Crystal record: Au2PbSnS5 (P3m1)

This crystal was modelled from Cu2PbSnTe5 (P3m1; itself made from Ge2Sb2Te5 by substitution) by replacing Te by S, then replacing Cu by Au.

Structure relaxed by rev-vdW-DF2 in the program VASP. Relaxed separately: LDA (GPAW).

Computing times, on virtual CPUs of a shared Intel Xeon server
Method | k-points | One run
rev-vdW-DF2 (VASP) | 10×10×2 | not given
LDA (GPAW) | 10×10×2 | 2.5 min on 2 CPUs
rSCAN (GPAW) | 10×10×2 | 4 min on 4 CPUs
One run is the wall time to compute the 9-atom cell from scratch, at fixed geometry with those k-points, plus any analysis of its bands, orbitals and charges, which differs between methods.

A machine-learned potential finds that this structure, once disturbed, distorts and gains at least 25 meV per atom. The formation energy's elemental references include the S8 molecule. The density of states is a broadened average over interpolated bands, and can be 20% or more from the value at the Fermi level itself.

Method | Formation energy (eV/atom) | Volume per atom (Å³) | Density of states at E_F (states/eV per atom)
rev-vdW-DF2 | −0.213 | 21.29 | 0.54
LDA | −0.237 | 20.01 | 0.49

It has no band gap in rev-vdW-DF2.

The crystal is trigonal (P3m1). Its primitive cell in fractional coordinates:
a, b, c = 3.839, 3.839, 15.017 Å; α, β, γ = 90°, 90°, 120°
Au 0.3333 0.6667 0.8971
Au 0.6667 0.3333 0.0952
Sn 0 0 0.6884
S 0 0 0.9964
S 0.6667 0.3333 0.8071
S 0.3333 0.6667 0.1748
S 0.3333 0.6667 0.5958
S 0.6667 0.3333 0.4233
Pb 0 0 0.3219